YIrGa5 (P4/mmm)

This crystal was modelled from YRuGa5 (P4/mmm) by replacing Ru by Ir.

How was it computed?
Structure relaxed by r2SCAN in our DFT code. Relaxed separately: the hybrid HSE06 (our DFT code) and PBEsol (our DFT code).

Computing times, on virtual CPUs of a shared AMD EPYC server
Method | k-points | One run
r2SCAN (our DFT code) | 8×8×5 | 41 s on 1 CPU
PBEsol (our DFT code) | 8×8×5 | 25 s on 1 CPU
MS2 (VASP) | 8×8×5 | not given
HSE06 (our DFT code) | 7×7×4 | 35 s on 4 CPUs
One run is the wall time to compute the 7-atom cell from scratch, at fixed geometry with those k-points, plus any analysis of its bands, orbitals and charges, which differs between methods.

The resistivity is only the part that phonons cause in a perfect, ordered crystal, by the Boltzmann equation with harmonic phonons and no thermal expansion. In tests, half of 74 compounds measured 1.1 to 2 times r2SCAN's value, or 1.2 to 2.1 times PBEsol's, in part from their defects. A quarter measured more, carbides often several times as much, and a few about a third less than was computed. Spin-orbit coupling is left out, and can matter with Ir: in tests with Ta, W, Re, Ir and Pt, leaving it out put the resistivity 4 to 36% low. The mean over directions is the inverse of the mean conductivity, and is near a polycrystal's value. HSE06 tends to make a metal's bands too wide and its moments too large, so a GGA is often nearer to measurement.

Where are the atoms?
The crystal is tetragonal (P4/mmm). Its primitive cell in fractional coordinates:
a, b, c = 4.315, 4.315, 6.807 Å; α, β, γ = 90°, 90°, 90°
Ga 0.5 0.5 0
Ga 0 0.5 0.3034
Ga 0 0.5 0.6966
Ga 0.5 0 0.3034
Ga 0.5 0 0.6966
Y 0 0 0
Ir 0 0 0.5

What does the calculation predict?
Formation energy (eV/atom): r2SCAN gives −0.604, HSE06 gives −0.653, PBEsol gives −0.583
Volume per atom (Å³): r2SCAN gives 18.11, HSE06 gives 18.19, PBEsol gives 17.79
Resistivity from phonons at 300 K (mean over directions), in μΩ cm: r2SCAN gives 19.4, PBEsol gives 18.2
Bulk modulus (GPa): HSE06 gives 98, PBEsol gives 102

It has no band gap in r2SCAN. It has none in HSE06 either.

What is known of its stability?
At 0 K, r2SCAN finds no imaginary vibration in a supercell of 126 atoms, though the machine-learned potential MACE-MPA-0 finds it unstable, with imaginary vibration in a supercell of 56 atoms (down to 36i cm⁻¹).